Relaxed structures: BiSbTe

In BiSbTe, one Sb atom in 8 was replaced by Si or Sn. All runs used one cell of 24 atoms, in which the atoms and the lattice relaxed.

BiSbTe (Pnma), relaxed in optPBE-vdW (VASP):
{"group": "Pnma", "cell": {"a": 8.485, "b": 4.329, "c": 11.401}, "sites": [["Bi", "4c", 0.1544, 0.25, 0.2306], ["Sb", "4c", 0.1166, 0.25, 0.4953], ["Te", "4c", 0.081, 0.25, 0.8478]]}

BiSbTe (Pnma), relaxed in r2SCAN+D3(BJ)-ATM+SOC (our DFT code):
{"group": "Pnma", "cell": {"a": 8.481, "b": 4.295, "c": 11.063}, "sites": [["Bi", "4c", 0.138, 0.75, 0.2211], ["Sb", "4c", 0.1126, 0.75, 0.4916], ["Te", "4c", 0.0922, 0.75, 0.8491]]}

BiSbTe (Pnma), relaxed in HSE06 (our DFT code):
{"group": "Pnma", "cell": {"a": 8.487, "b": 4.251, "c": 11.19}, "sites": [["Bi", "4c", 0.1426, 0.25, 0.2261], ["Sb", "4c", 0.1129, 0.25, 0.4923], ["Te", "4c", 0.0863, 0.25, 0.845]]}

BiSbTe (Pnma), relaxed in rev-vdW-DF2 (CP2K):
{"group": "Pnma", "cell": {"a": 8.392, "b": 4.336, "c": 11.172}, "sites": [["Bi", "4c", 0.1604, 0.75, 0.2263], ["Sb", "4c", 0.1177, 0.75, 0.4965], ["Te", "4c", 0.0821, 0.75, 0.8518]]}

Si substituting for Sb in BiSbTe (Pnma), 1 in 8, relaxed in r2SCAN (our DFT code):
24
Lattice="0 -8.5026 0 8.5429 4.2513 0.0601 0.079 -4.2513 11.1802" pbc="T T T"
Sb 3.446 -5.213 0.149
Sb 3.446 -1.164 0.149
Te 0.829 -7.44 1.698
Te 0.786 -3.188 1.709
Bi 7.378 -5.287 2.513
Bi 7.378 -1.09 2.513
Bi 3.131 -5.302 3.12
Bi 3.131 -1.075 3.12
Te 5.059 -7.44 3.909
Te 5.072 -3.188 3.952
Sb 7.606 -5.318 5.528
Sb 7.606 -1.059 5.528
Sb 0.976 -7.44 5.698
Sb 0.991 -3.188 5.699
Te 3.545 -5.317 7.324
Te 3.545 -1.06 7.324
Bi 5.492 -3.188 8.069
Bi 5.479 -7.44 8.268
Bi 1.178 -7.44 8.705
Bi 1.271 -3.188 8.701
Te 7.799 -5.347 9.564
Te 7.799 -1.03 9.564
Si 5.188 -7.44 11.023
Sb 5.332 -3.188 11.057

Si substituting for Sb in BiSbTe (Pnma), 1 in 8, relaxed in PBEsol (our DFT code):
24
Lattice="0 -8.4122 0 8.1531 4.2061 0.0145 0.0191 -4.2061 10.7157" pbc="T T T"
Sb 3.234 -5.115 0.045
Sb 3.234 -1.194 0.045
Te 0.796 -7.361 1.513
Te 0.727 -3.155 1.555
Bi 6.845 -5.202 2.266
Bi 6.845 -1.107 2.266
Bi 2.798 -5.257 3.016
Bi 2.798 -1.052 3.016
Te 4.834 -7.361 3.787
Te 4.821 -3.155 3.827
Sb 7.153 -5.263 5.289
Sb 7.153 -1.046 5.289
Sb 0.951 -7.361 5.394
Sb 0.962 -3.155 5.408
Te 3.336 -5.261 6.928
Te 3.336 -1.048 6.928
Bi 5.383 -3.155 7.682
Bi 5.341 -7.361 7.908
Bi 1.262 -7.361 8.395
Bi 1.335 -3.155 8.397
Te 7.399 -5.282 9.218
Te 7.399 -1.027 9.218
Si 5.059 -7.361 10.704
Sb 5.066 -3.155 10.665

Si substituting for Sb in BiSbTe (Pnma), 1 in 8, relaxed in optPBE-vdW (VASP):
24
Lattice="0 -8.5994 0 8.517 4.2997 0.0434 0.0568 -4.2997 11.1946" pbc="T T T"
Sb 3.401 -5.264 0.111
Sb 3.401 -1.185 0.111
Te 0.816 -7.525 1.657
Te 0.769 -3.225 1.681
Bi 7.281 -5.341 2.484
Bi 7.281 -1.109 2.484
Bi 3.05 -5.367 3.12
Bi 3.05 -1.083 3.12
Te 5.034 -7.525 3.941
Te 5.039 -3.225 3.982
Sb 7.537 -5.379 5.54
Sb 7.537 -1.07 5.54
Sb 0.989 -7.525 5.672
Sb 1.004 -3.225 5.676
Te 3.527 -5.378 7.292
Te 3.527 -1.072 7.292
Bi 5.529 -3.225 8.08
Bi 5.509 -7.525 8.286
Bi 1.231 -7.525 8.714
Bi 1.324 -3.225 8.714
Te 7.769 -5.404 9.587
Te 7.769 -1.045 9.587
Si 5.198 -7.525 11.086
Sb 5.314 -3.225 11.103

Si substituting for Sb in BiSbTe (Pnma), 1 in 8, relaxed in r2SCAN+D3(BJ)-ATM+SOC (our DFT code):
24
Lattice="0 -8.5113 0 8.4801 4.2556 0.0533 0.0713 -4.2556 10.9403" pbc="T T T"
Sb 3.413 -5.206 0.122
Sb 3.413 -1.177 0.122
Te 0.89 -7.447 1.614
Te 0.844 -3.192 1.622
Bi 7.36 -5.291 2.381
Bi 7.36 -1.093 2.381
Bi 3.143 -5.311 3.104
Bi 3.143 -1.073 3.104
Te 5.093 -7.447 3.862
Te 5.104 -3.192 3.886
Sb 7.539 -5.325 5.399
Sb 7.539 -1.058 5.399
Sb 0.963 -7.447 5.581
Sb 0.977 -3.192 5.584
Te 3.443 -9.569 7.126
Te 3.443 -5.326 7.126
Bi 5.399 -3.192 7.832
Bi 5.399 -7.447 8.043
Bi 1.122 -7.447 8.59
Bi 1.218 -3.192 8.588
Te 7.669 -5.356 9.404
Te 7.669 -1.028 9.404
Si 5.192 -7.447 10.82
Sb 5.284 -3.192 10.829

Si substituting for Sb in BiSbTe (Pnma), 1 in 8, relaxed in rev-vdW-DF2 (CP2K):
24
Lattice="0 -8.5738 0 8.426 4.2869 0.0216 0.0287 -4.2869 11.0213" pbc="T T T"
Sb 3.355 -5.227 0.066
Sb 3.355 -1.204 0.066
Te 0.785 -7.502 1.58
Te 0.726 -3.215 1.613
Bi 7.11 -5.312 2.375
Bi 7.11 -1.118 2.375
Bi 2.927 -5.354 3.079
Bi 2.927 -1.076 3.079
Te 4.955 -7.502 3.898
Te 4.952 -3.215 3.932
Sb 7.421 -5.365 5.444
Sb 7.421 -1.065 5.444
Sb 0.967 -7.502 5.553
Sb 0.983 -3.215 5.564
Te 3.49 -5.363 7.142
Te 3.49 -1.067 7.142
Bi 5.534 -3.215 7.937
Bi 5.511 -7.502 8.164
Bi 1.281 -7.502 8.599
Bi 1.371 -3.215 8.6
Te 7.688 -5.385 9.46
Te 7.688 -1.045 9.46
Si 5.181 -7.502 10.983
Sb 5.23 -3.215 10.96

Sn substituting for Sb in BiSbTe (Pnma), 1 in 8, relaxed in r2SCAN (our DFT code):
24
Lattice="0 -8.5492 0 8.5208 4.2746 0.0098 0.0131 -4.2746 11.2648" pbc="T T T"
Sb 3.337 -5.31 0.116
Sb 3.337 -1.102 0.116
Te 0.784 -7.481 1.715
Te 0.734 -3.206 1.726
Bi 7.327 -5.312 2.52
Bi 7.327 -1.1 2.52
Bi 3.073 -5.345 3.092
Bi 3.073 -1.067 3.092
Te 5.013 -7.481 3.882
Te 5.01 -3.206 3.942
Sb 7.564 -5.351 5.535
Sb 7.564 -1.061 5.535
Sb 0.946 -7.481 5.741
Sb 0.966 -3.206 5.732
Te 3.502 -5.35 7.368
Te 3.502 -1.062 7.368
Bi 5.474 -7.481 8.163
Bi 5.431 -3.206 8.169
Bi 1.187 -7.481 8.746
Bi 1.214 -3.206 8.739
Te 7.754 -5.356 9.535
Te 7.754 -1.056 9.535
Sn 5.352 -7.481 11.236
Sb 5.183 -3.206 11.169

Sn substituting for Sb in BiSbTe (Pnma), 1 in 8, relaxed in PBEsol (our DFT code):
24
Lattice="0 -8.485 0 8.1319 4.2425 -0.0004 -0.0005 -4.2425 10.7846" pbc="T T T"
Sb 3.112 -5.275 0.043
Sn 5.135 -3.182 0.025
Sb 3.112 -1.089 0.043
Te 0.729 -7.424 1.561
Te 0.696 -3.182 1.579
Bi 6.801 -5.273 2.346
Bi 6.801 -1.091 2.346
Bi 2.73 -5.307 3.022
Bi 2.73 -1.056 3.022
Te 4.78 -7.424 3.782
Te 4.767 -3.182 3.848
Sb 0.948 -7.424 5.445
Sb 7.147 -5.321 5.352
Sb 0.985 -3.182 5.44
Sb 7.147 -1.043 5.352
Te 3.347 -5.311 6.954
Te 3.347 -1.053 6.954
Bi 5.411 -7.424 7.734
Bi 5.374 -3.182 7.754
Bi 1.319 -7.424 8.434
Bi 1.342 -3.182 8.435
Te 7.406 -5.316 9.206
Te 7.406 -1.048 9.206
Sb 5.002 -3.182 10.743

Sn substituting for Sb in BiSbTe (Pnma), 1 in 8, relaxed in optPBE-vdW (VASP):
24
Lattice="0 -8.6454 0 8.5116 4.3227 0.0046 0.0061 -4.3227 11.2809" pbc="T T T"
Sn 5.36 -3.242 0.012
Sb 3.299 -5.37 0.08
Sb 3.299 -1.114 0.08
Te 0.781 -7.565 1.677
Te 0.73 -3.242 1.691
Bi 7.266 -5.371 2.512
Bi 7.266 -1.113 2.512
Bi 3.012 -5.406 3.098
Bi 3.012 -1.078 3.098
Te 5.006 -7.565 3.915
Te 4.999 -3.242 3.981
Sb 7.522 -5.415 5.566
Sb 7.522 -1.069 5.566
Sb 0.966 -7.565 5.722
Sb 0.991 -3.242 5.717
Te 3.498 -5.411 7.337
Te 3.498 -1.073 7.337
Bi 5.517 -7.565 8.17
Bi 5.478 -3.242 8.176
Bi 1.24 -7.565 8.768
Bi 1.264 -3.242 8.763
Te 7.741 -5.415 9.576
Te 7.741 -1.069 9.576
Sb 5.198 -3.242 11.213

Sn substituting for Sb in BiSbTe (Pnma), 1 in 8, relaxed in r2SCAN+D3(BJ)-ATM+SOC (our DFT code):
24
Lattice="0 -8.5636 0 8.4715 4.2818 0.007 0.0096 -4.2818 11.0263" pbc="T T T"
Sb 3.313 -5.324 0.112
Sb 3.313 -1.099 0.112
Te 0.846 -7.493 1.631
Te 0.799 -3.211 1.643
Bi 7.331 -5.324 2.392
Bi 7.331 -1.098 2.392
Bi 3.098 -5.355 3.096
Bi 3.098 -1.068 3.096
Te 5.056 -7.493 3.839
Te 5.047 -3.211 3.899
Sb 7.513 -5.36 5.411
Sb 7.513 -1.063 5.411
Sb 0.938 -7.493 5.62
Sb 0.956 -3.211 5.614
Te 3.405 -9.627 7.167
Te 3.405 -5.359 7.167
Bi 5.398 -7.493 7.934
Bi 5.352 -3.211 7.923
Bi 1.133 -7.493 8.628
Bi 1.165 -3.211 8.623
Te 7.641 -5.369 9.378
Te 7.641 -1.054 9.378
Sb 5.16 -3.211 10.929
Sn 5.32 -7.493 11.002

Sn substituting for Sb in BiSbTe (Pnma), 1 in 8, relaxed in HSE06 (our DFT code):
24
Lattice="0 -8.505 0 8.4554 4.2525 -0.0095 -0.0123 -4.2525 11.0704" pbc="T T T"
Sb 3.301 -5.289 0.118
Sb 3.301 -1.09 0.118
Te 0.785 -7.442 1.681
Te 0.748 -3.189 1.693
Bi 7.262 -5.287 2.416
Bi 7.262 -1.092 2.416
Bi 3.045 -5.318 3.087
Bi 3.045 -1.06 3.087
Te 4.995 -7.442 3.821
Te 4.991 -3.189 3.877
Sb 7.483 -5.322 5.428
Sb 7.483 -1.056 5.428
Sb 0.931 -7.442 5.628
Sb 0.948 -3.189 5.628
Te 3.438 -5.325 7.216
Te 3.438 -1.054 7.216
Bi 5.427 -7.442 7.952
Bi 5.365 -3.189 7.971
Bi 1.166 -7.442 8.625
Bi 1.188 -3.189 8.63
Te 7.663 -5.325 9.361
Te 7.663 -1.054 9.361
Sn 5.27 -7.442 11.01
Sb 5.123 -3.189 10.962

Sn substituting for Sb in BiSbTe (Pnma), 1 in 8, relaxed in rev-vdW-DF2 (CP2K):
24
Lattice="0 -8.6301 0 8.4366 4.315 -0.0019 -0.0024 -4.315 11.1339" pbc="T T T"
Sn 5.303 -3.236 0.023
Sb 3.248 -5.369 0.055
Sb 3.248 -1.104 0.055
Te 0.749 -7.551 1.624
Te 0.706 -3.236 1.636
Bi 7.135 -5.363 2.453
Bi 7.135 -1.11 2.453
Bi 2.916 -5.396 3.079
Bi 2.916 -1.076 3.079
Te 4.941 -7.551 3.895
Te 4.935 -3.236 3.961
Sb 7.442 -5.406 5.511
Sb 7.442 -1.066 5.511
Sb 0.965 -7.551 5.627
Sb 0.991 -3.236 5.627
Te 3.482 -5.4 7.196
Te 3.482 -1.072 7.196
Bi 5.527 -7.551 8.031
Bi 5.493 -3.236 8.042
Bi 1.296 -7.551 8.674
Bi 1.316 -3.236 8.677
Te 7.693 -5.402 9.482
Te 7.693 -1.07 9.482
Sb 5.157 -3.236 11.082
